Relaxed structures: Ba3TaTi2O9

A uniaxial stress strained Ba3TaTi2O9 along [110]. Positive strain is tensile. The atoms and the rest of the lattice relaxed, so that the only stress is the imposed one.

Ba3TaTi2O9 (P4/mmm), relaxed in PBE (VASP):
{"group": "P4/mmm", "cell": {"a": 4.066, "c": 12.293}, "sites": [["Ba", "1c", 0.5, 0.5, 0], ["Ba", "2h", 0.5, 0.5, 0.3214], ["O", "1a", 0, 0, 0], ["O", "2e", 0, 0.5, 0.5], ["O", "2g", 0, 0, 0.3371], ["O", "4i", 0, 0.5, 0.1658], ["Ta", "1b", 0, 0, 0.5], ["Ti", "2g", 0, 0, 0.1604]]}

Ba3TaTi2O9 (P4/mmm), -3% uniaxial strain along [110], relaxed in PBE (VASP):
{"group": "Cmmm", "cell": {"a": 5.578, "b": 5.793, "c": 12.412}, "sites": [["Ba", "2b", 0, 0.5, 0], ["Ba", "4l", 0, 0.5, 0.3213], ["O", "2a", 0, 0, 0], ["O", "4f", 0.25, 0.25, 0.5], ["O", "4k", 0, 0, 0.3379], ["O", "8m", 0.25, 0.25, 0.1656], ["Ta", "2d", 0, 0, 0.5], ["Ti", "4k", 0, 0, 0.1598]]}

Ba3TaTi2O9 (P4/mmm), -1.5% uniaxial strain along [110], relaxed in PBE (VASP):
{"group": "Cmmm", "cell": {"a": 5.664, "b": 5.771, "c": 12.351}, "sites": [["Ba", "2b", 0, 0.5, 0], ["Ba", "4l", 0, 0.5, 0.3214], ["O", "2a", 0, 0, 0], ["O", "4f", 0.25, 0.25, 0.5], ["O", "4k", 0, 0, 0.3375], ["O", "8m", 0.25, 0.25, 0.1657], ["Ta", "2d", 0, 0, 0.5], ["Ti", "4k", 0, 0, 0.1601]]}

Ba3TaTi2O9 (P4/mmm), +1.5% uniaxial strain along [110], relaxed in PBE (VASP):
{"group": "Cmmm", "cell": {"a": 5.732, "b": 5.836, "c": 12.238}, "sites": [["Ba", "2b", 0, 0.5, 0], ["Ba", "4l", 0, 0.5, 0.3215], ["O", "2a", 0, 0, 0], ["O", "4f", 0.25, 0.25, 0.5], ["O", "4k", 0, 0, 0.3367], ["O", "8m", 0.25, 0.25, 0.1658], ["Ta", "2d", 0, 0, 0.5], ["Ti", "4k", 0, 0, 0.1607]]}

Ba3TaTi2O9 (P4/mmm), +3% uniaxial strain along [110], relaxed in PBE (VASP):
{"group": "Cmmm", "cell": {"a": 5.716, "b": 5.923, "c": 12.185}, "sites": [["Ba", "2b", 0, 0.5, 0], ["Ba", "4l", 0, 0.5, 0.3216], ["O", "2a", 0, 0, 0], ["O", "4f", 0.25, 0.25, 0.5], ["O", "4k", 0, 0, 0.3364], ["O", "8m", 0.25, 0.25, 0.1659], ["Ta", "2d", 0, 0, 0.5], ["Ti", "4k", 0, 0, 0.1609]]}

Ba3TaTi2O9 (P4/mmm), +3% uniaxial strain along [110], other dimensions held, relaxed in PBE (VASP):
{"group": "Cmmm", "cell": {"a": 5.75, "b": 5.923, "c": 12.29}, "sites": [["Ba", "2b", 0, 0.5, 0], ["Ba", "4l", 0, 0.5, 0.3213], ["O", "2a", 0, 0, 0], ["O", "4f", 0.25, 0.25, 0.5], ["O", "4k", 0, 0, 0.3373], ["O", "8m", 0.25, 0.25, 0.1657], ["Ta", "2d", 0, 0, 0.5], ["Ti", "4k", 0, 0, 0.1603]]}
